Relaxed structures: Co2Ag2Cu

In Co2Ag2Cu, every Cu atom was replaced by Ni or Ru. Each began in the structure of Co2Ag2Cu, and the atoms and the lattice relaxed within its symmetry.

Co2Ag2Cu (I4mm), spin-polarized, relaxed in r2SCAN (doubtful: it relaxed to a cell whose proportions differ from the given one's by over 8%):
{"group": "I4mm", "cell": {"a": 2.862, "c": 16.742}, "sites": [["Ag", "2a", 0, 0, 0.6126], ["Ag", "2a", 0, 0, 0.9877], ["Co", "2a", 0, 0, 0.2233], ["Co", "2a", 0, 0, 0.7944], ["Cu", "2a", 0, 0, 0.382]]}

Co2Ag2Ni (I4mm), spin-polarized, relaxed in r2SCAN (doubtful: it relaxed to a cell whose proportions differ from the given one's by over 8%):
{"group": "I4mm", "cell": {"a": 2.831, "c": 16.878}, "sites": [["Ag", "2a", 0, 0, 0.612], ["Ag", "2a", 0, 0, 0.9866], ["Co", "2a", 0, 0, 0.2235], ["Co", "2a", 0, 0, 0.7991], ["Ni", "2a", 0, 0, 0.3789]]}

Co2Ag2Ru (I4mm), spin-polarized, relaxed in r2SCAN (doubtful):
{"group": "I4mm", "cell": {"a": 2.832, "c": 17.815}, "sites": [["Ag", "2a", 0, 0, 0.6144], ["Ag", "2a", 0, 0, 0.9961], ["Co", "2a", 0, 0, 0.2198], ["Co", "2a", 0, 0, 0.7899], ["Ru", "2a", 0, 0, 0.3798]]}
